Relaxed structures: Zr6IrSb2

The amount of As in Zr6IrSb2 was varied, by putting it in place of one Sb atom in cells of 54, 27 and 18 atoms. In each cell the atoms and the lattice relaxed.

Zr6IrSb2 (P-62m), relaxed in HISS+SOC:
{"group": "P-62m", "cell": {"a": 7.831, "c": 3.654}, "sites": [["Ir", "1a", 0, 0, 0], ["Sb", "2d", "1/3", "2/3", 0.5], ["Zr", "3f", 0, 0.4034, 0], ["Zr", "3g", 0, 0.7523, 0.5]]}

Zr6IrSb2 (P-62m), relaxed in HSE06:
{"group": "P-62m", "cell": {"a": 7.847, "c": 3.65}, "sites": [["Ir", "1a", 0, 0, 0], ["Sb", "2d", "1/3", "2/3", 0.5], ["Zr", "3f", 0, 0.4039, 0], ["Zr", "3g", 0, 0.7518, 0.5]]}

As substituting for Sb in Zr6IrSb2 (P-62m), 8.33% As, relaxed in r2SCAN:
{"group": "R3", "cell": {"a": 13.593, "c": 21.989}, "sites": [["As", "3a", 0, 0, 0.75], ["Ir", "9b", 0.0001, 0.6656, 0.334], ["Ir", "9b", 0.0003, 0.6667, 0.4995], ["Sb", "3a", 0, 0, 0.0837], ["Sb", "3a", 0, 0, 0.25], ["Sb", "3a", 0, 0, 0.4161], ["Sb", "3a", 0, 0, 0.5826], ["Sb", "3a", 0, 0, 0.9173], ["Sb", "9b", 0.0004, 0.3329, 0.75], ["Sb", "9b", 0.0004, 0.335, 0.25], ["Zr", "9b", 0.0813, 0.8357, 0.7502], ["Zr", "9b", 0.082, 0.5834, 0.9171], ["Zr", "9b", 0.0823, 0.583, 0.0829], ["Zr", "9b", 0.0824, 0.832, 0.583], ["Zr", "9b", 0.0828, 0.8325, 0.9166], ["Zr", "9b", 0.0829, 0.8328, 0.0835], ["Zr", "9b", 0.1923, 0.0609, 0.669], ["Zr", "9b", 0.1925, 0.0614, 0.831], ["Zr", "9b", 0.1981, 0.4675, 0.9997], ["Zr", "9b", 0.1981, 0.4675, 0.8338], ["Zr", "9b", 0.1984, 0.4682, 0.166], ["Zr", "9b", 0.1984, 0.4677, 0.6672]]}

As substituting for Sb in Zr6IrSb2 (P-62m), 8.33% As, relaxed in PBEsol:
{"group": "R3", "cell": {"a": 13.471, "c": 21.695}, "sites": [["As", "3a", 0, 0, 0.75], ["Ir", "9b", 0.0002, 0.6658, 0.334], ["Ir", "9b", 0.0002, 0.6664, 0.4994], ["Sb", "3a", 0, 0, 0.0838], ["Sb", "3a", 0, 0, 0.25], ["Sb", "3a", 0, 0, 0.4162], ["Sb", "3a", 0, 0, 0.5825], ["Sb", "3a", 0, 0, 0.9174], ["Sb", "9b", 0.0004, 0.3349, 0.25], ["Sb", "9b", 0.0004, 0.3328, 0.75], ["Zr", "9b", 0.0817, 0.837, 0.7501], ["Zr", "9b", 0.0826, 0.5828, 0.917], ["Zr", "9b", 0.0829, 0.5824, 0.083], ["Zr", "9b", 0.083, 0.8332, 0.5829], ["Zr", "9b", 0.0835, 0.8338, 0.9167], ["Zr", "9b", 0.0837, 0.834, 0.0835], ["Zr", "9b", 0.1924, 0.0612, 0.6688], ["Zr", "9b", 0.1926, 0.0616, 0.8312], ["Zr", "9b", 0.1982, 0.4673, 0.9997], ["Zr", "9b", 0.1982, 0.4672, 0.8338], ["Zr", "9b", 0.1984, 0.4679, 0.1661], ["Zr", "9b", 0.1987, 0.4674, 0.6671]]}

As substituting for Sb in Zr6IrSb2 (P-62m), 8.33% As, relaxed in HSE06:
{"group": "R3", "cell": {"a": 13.561, "c": 21.845}, "sites": [["As", "3a", 0, 0, 0.7499], ["Ir", "9b", 0.0004, 0.6671, 0.4995], ["Ir", "9b", 0.0012, 0.6676, 0.6674], ["Sb", "3a", 0, 0, 0.0838], ["Sb", "3a", 0, 0, 0.25], ["Sb", "3a", 0, 0, 0.4162], ["Sb", "3a", 0, 0, 0.5827], ["Sb", "3a", 0, 0, 0.9171], ["Sb", "9b", 0.0003, 0.334, 0.4166], ["Sb", "9b", 0.0005, 0.335, 0.25], ["Zr", "9b", 0.0815, 0.8352, 0.7502], ["Zr", "9b", 0.0818, 0.5836, 0.917], ["Zr", "9b", 0.0823, 0.8318, 0.5832], ["Zr", "9b", 0.0823, 0.5831, 0.0828], ["Zr", "9b", 0.0827, 0.8323, 0.9164], ["Zr", "9b", 0.0829, 0.8327, 0.0837], ["Zr", "9b", 0.1928, 0.0617, 0.6692], ["Zr", "9b", 0.1932, 0.0619, 0.8307], ["Zr", "9b", 0.1981, 0.467, 0.8338], ["Zr", "9b", 0.1983, 0.4673, 0.9996], ["Zr", "9b", 0.1986, 0.468, 0.1659], ["Zr", "9b", 0.1987, 0.4677, 0.6673]]}

As substituting for Sb in Zr6IrSb2 (P-62m), 16.7% As, relaxed in r2SCAN:
{"group": "R3", "cell": {"a": 13.559, "c": 10.971}, "sites": [["As", "3a", 0, 0, 0.5], ["Ir", "9b", 0.0005, 0.6671, 0.6666], ["Sb", "3a", 0, 0, 0.1663], ["Sb", "3a", 0, 0, 0.8337], ["Sb", "9b", 0.0004, 0.3325, 0.8333], ["Zr", "9b", 0.0817, 0.8351, 0.4991], ["Zr", "9b", 0.0825, 0.8324, 0.8333], ["Zr", "9b", 0.0826, 0.583, 0.8343], ["Zr", "9b", 0.1931, 0.0612, 0.6612], ["Zr", "9b", 0.1932, 0.0617, 0.3387], ["Zr", "9b", 0.1983, 0.4677, 0.6669]]}

As substituting for Sb in Zr6IrSb2 (P-62m), 16.7% As, relaxed in PBEsol:
{"group": "R3", "cell": {"a": 13.437, "c": 10.828}, "sites": [["As", "3a", 0, 0, 0.8333], ["Ir", "9b", 0.0002, 0.6671, 0.9999], ["Sb", "3a", 0, 0, 0.1673], ["Sb", "3a", 0, 0, 0.4994], ["Sb", "9b", 0.0002, 0.3325, 0.1666], ["Zr", "9b", 0.082, 0.8364, 0.8325], ["Zr", "9b", 0.0831, 0.5824, 0.1672], ["Zr", "9b", 0.0831, 0.8335, 0.167], ["Zr", "9b", 0.1931, 0.0614, 0.9949], ["Zr", "9b", 0.1933, 0.0618, 0.6716], ["Zr", "9b", 0.1985, 0.4674, 0.0003]]}

As substituting for Sb in Zr6IrSb2 (P-62m), 16.7% As, relaxed in HSE06:
{"group": "R3", "cell": {"a": 13.521, "c": 10.904}, "sites": [["As", "3a", 0, 0, 0.4999], ["Ir", "9b", 0.0009, 0.6668, 0.6666], ["Sb", "3a", 0, 0, 0.1666], ["Sb", "3a", 0, 0, 0.8337], ["Sb", "9b", 0.0005, 0.3325, 0.8333], ["Zr", "9b", 0.0819, 0.8348, 0.4989], ["Zr", "9b", 0.0825, 0.8324, 0.8327], ["Zr", "9b", 0.0827, 0.5831, 0.8348], ["Zr", "9b", 0.1934, 0.0616, 0.6605], ["Zr", "9b", 0.1938, 0.0623, 0.3395], ["Zr", "9b", 0.1985, 0.4677, 0.6669]]}

As substituting for Sb in Zr6IrSb2 (P-62m), 25% As, relaxed in r2SCAN:
{"group": "P-6", "cell": {"a": 7.798, "c": 7.324}, "sites": [["As", "1b", 0, 0, 0.5], ["Ir", "2h", "1/3", "2/3", 0.2552], ["Sb", "1a", 0, 0, 0], ["Sb", "1e", "2/3", "1/3", 0], ["Sb", "1f", "2/3", "1/3", 0.5], ["Zr", "3j", 0.0861, 0.6661, 0], ["Zr", "3k", 0.0823, 0.672, 0.5], ["Zr", "6l", 0.3255, 0.0702, 0.2571]]}

As substituting for Sb in Zr6IrSb2 (P-62m), 25% As, relaxed in PBEsol:
{"group": "P-6", "cell": {"a": 7.73, "c": 7.226}, "sites": [["As", "1a", 0, 0, 0], ["Ir", "2h", "1/3", "2/3", 0.2442], ["Sb", "1b", 0, 0, 0.5], ["Sb", "1e", "2/3", "1/3", 0], ["Sb", "1f", "2/3", "1/3", 0.5], ["Zr", "3j", 0.0803, 0.4079, 0], ["Zr", "3k", 0.0847, 0.4187, 0.5], ["Zr", "6l", 0.3252, 0.2557, 0.2431]]}

As substituting for Sb in Zr6IrSb2 (P-62m), 25% As, relaxed in HISS+SOC:
{"group": "P-6", "cell": {"a": 7.76, "c": 7.289}, "sites": [["As", "1e", "2/3", "1/3", 0], ["Ir", "2g", 0, 0, 0.2427], ["Sb", "1c", "1/3", "2/3", 0], ["Sb", "1d", "1/3", "2/3", 0.5], ["Sb", "1f", "2/3", "1/3", 0.5], ["Zr", "3j", 0.256, 0.0048, 0], ["Zr", "3k", 0.0004, 0.2455, 0.5], ["Zr", "6l", 0.4098, 0.4024, 0.243]]}

As substituting for Sb in Zr6IrSb2 (P-62m), 25% As, relaxed in HSE06:
{"group": "P-6", "cell": {"a": 7.778, "c": 7.276}, "sites": [["As", "1a", 0, 0, 0], ["Ir", "2h", "1/3", "2/3", 0.2444], ["Sb", "1b", 0, 0, 0.5], ["Sb", "1e", "2/3", "1/3", 0], ["Sb", "1f", "2/3", "1/3", 0.5], ["Zr", "3j", 0.082, 0.4104, 0], ["Zr", "3k", 0.0865, 0.4203, 0.5], ["Zr", "6l", 0.3256, 0.256, 0.2426]]}
